Relaxed structures: AlGa2N3

A uniaxial stress strained AlGa2N3 along [010]. Positive strain is tensile. Indices refer to the conventional cell of the ordered crystal (Cmc21). On the hexagonal axes of the simpler crystal in which Al and Ga aren't told apart, [010] is of the type <10-10>. The atoms and the rest of the lattice relaxed, so that the only stress is the imposed one.

AlGa2N3 (Cmc21), +1.2% uniaxial strain along [010], relaxed in PBEsol (VASP):
{"group": "Cmc2_1", "cell": {"a": 9.436, "b": 5.531, "c": 5.116}, "sites": [["Al", "4a", 0, 0.1646, 0.5019], ["Ga", "8b", 0.1657, 0.3327, 0.0018], ["N", "4a", 0, 0.1575, 0.1306], ["N", "8b", 0.1629, 0.3313, 0.6195]]}

AlGa2N3 (Cmc21), +1.2% uniaxial strain along [010], relaxed in WC (SIESTA):
{"group": "Cmc2_1", "cell": {"a": 9.473, "b": 5.552, "c": 5.139}, "sites": [["Al", "4a", 0, 0.1643, 0.5016], ["Ga", "8b", 0.1656, 0.3325, 0.0018], ["N", "4a", 0, 0.1567, 0.1312], ["N", "8b", 0.1626, 0.3309, 0.6193]]}

AlGa2N3 (Cmc21), +2.4% uniaxial strain along [010], relaxed in PBEsol (VASP):
{"group": "Cmc2_1", "cell": {"a": 9.404, "b": 5.596, "c": 5.105}, "sites": [["Al", "4a", 0, 0.1643, 0.5024], ["Ga", "8b", 0.1657, 0.3332, 0.0023], ["N", "4a", 0, 0.1562, 0.1299], ["N", "8b", 0.1629, 0.3327, 0.619]]}

AlGa2N3 (Cmc21), +2.4% uniaxial strain along [010], relaxed in WC (SIESTA):
{"group": "Cmc2_1", "cell": {"a": 9.441, "b": 5.618, "c": 5.128}, "sites": [["Al", "4a", 0, 0.164, 0.5021], ["Ga", "8b", 0.1656, 0.333, 0.0024], ["N", "4a", 0, 0.1554, 0.1305], ["N", "8b", 0.1625, 0.3323, 0.6188]]}

AlGa2N3 (Cmc21), +3.6% uniaxial strain along [010], relaxed in PBEsol (VASP):
{"group": "Cmc2_1", "cell": {"a": 9.375, "b": 5.662, "c": 5.092}, "sites": [["Al", "4a", 0, 0.1641, 0.5029], ["Ga", "8b", 0.1657, 0.3335, 0.0029], ["N", "4a", 0, 0.1549, 0.1293], ["N", "8b", 0.1629, 0.3339, 0.6185]]}

AlGa2N3 (Cmc21), +3.6% uniaxial strain along [010], relaxed in WC (SIESTA):
{"group": "Cmc2_1", "cell": {"a": 9.412, "b": 5.684, "c": 5.116}, "sites": [["Al", "4a", 0, 0.1638, 0.5026], ["Ga", "8b", 0.1656, 0.3333, 0.003], ["N", "4a", 0, 0.1541, 0.1299], ["N", "8b", 0.1625, 0.3336, 0.6183]]}

AlGa2N3 (Cmc21), +3.6% uniaxial strain along [010], other dimensions held, relaxed in PBEsol (VASP):
{"group": "Cmc2_1", "cell": {"a": 9.471, "b": 5.662, "c": 5.127}, "sites": [["Al", "4a", 0, 0.1644, 0.5026], ["Ga", "8b", 0.1657, 0.3332, 0.0027], ["N", "4a", 0, 0.1559, 0.1295], ["N", "8b", 0.1629, 0.3329, 0.6187]]}

AlGa2N3 (Cmc21), +3.6% uniaxial strain along [010], other dimensions held, relaxed in WC (SIESTA):
{"group": "Cmc2_1", "cell": {"a": 9.507, "b": 5.684, "c": 5.15}, "sites": [["Al", "4a", 0, 0.1641, 0.5023], ["Ga", "8b", 0.1656, 0.333, 0.0028], ["N", "4a", 0, 0.155, 0.1301], ["N", "8b", 0.1625, 0.3326, 0.6185]]}
